Relaxed structures: AlBN2

Films of AlBN2 with (11-20) faces were cut to different thicknesses. Each has the bulk's composition, and bare surfaces. Indices refer to the conventional cell of the ordered crystal (P3m1). The in-plane lattice was held at the bulk's, and all atoms relaxed.

The (11-20) surface of AlBN2 (P3m1), 10.0 Å film, relaxed in PBEsol (GPAW):
28
Lattice="4.6747 0 0 0 4.942 0 0 0 21.5534" pbc="T T F"
N 0.939 4.104 6.337
Al 0.028 0.712 6.469
N 2.955 0.651 6.937
B 2.225 4.285 6.964
N 0.766 1.655 7.829
Al 0.03 3.318 7.775
B 2.289 1.634 8.019
N 2.795 3.258 8.004
Al 4.609 0.851 9.288
N 0.685 4.124 9.308
N 2.706 0.873 9.448
B 2.205 4.147 9.45
B 2.175 1.619 10.777
N 0.644 1.652 10.777
Al 4.612 3.324 10.777
N 2.706 3.368 10.777
N 2.706 0.873 12.106
B 2.205 4.147 12.103
N 0.685 4.124 12.246
Al 4.609 0.851 12.265
B 2.289 1.634 13.534
N 2.795 3.258 13.55
N 0.766 1.655 13.724
Al 0.03 3.318 13.778
N 2.955 0.651 14.616
B 2.225 4.285 14.59
Al 0.028 0.712 15.085
N 0.939 4.104 15.216

The (11-20) surface of AlBN2 (P3m1), 12.8 Å film, relaxed in PBEsol (GPAW):
36
Lattice="4.6747 0 0 0 4.942 0 0 0 24.4046" pbc="T T F"
N 0.938 4.11 6.09
Al 0.048 0.712 6.242
N 2.958 0.609 6.622
B 2.284 4.218 6.616
B 2.3 1.753 7.254
N 2.955 3.084 7.26
N 0.843 1.644 7.603
Al 0.125 3.323 7.561
Al 4.642 0.872 9.184
N 0.736 4.118 9.208
N 2.814 0.701 9.683
B 2.127 4.332 9.748
N 0.631 1.667 10.706
Al 4.577 3.345 10.698
B 2.167 1.625 10.823
N 2.667 3.324 10.818
N 2.626 0.902 12.202
Al 4.541 0.881 12.202
N 0.611 4.142 12.202
B 2.143 4.156 12.202
B 2.167 1.625 13.582
N 2.667 3.324 13.587
N 0.631 1.667 13.698
Al 4.577 3.345 13.706
N 2.814 0.701 14.722
B 2.127 4.332 14.657
Al 4.642 0.872 15.221
N 0.736 4.118 15.197
N 0.843 1.644 16.801
Al 0.125 3.323 16.843
N 2.955 3.084 17.145
B 2.3 1.753 17.151
N 2.958 0.609 17.783
B 2.284 4.218 17.788
Al 0.048 0.712 18.162
N 0.938 4.11 18.315
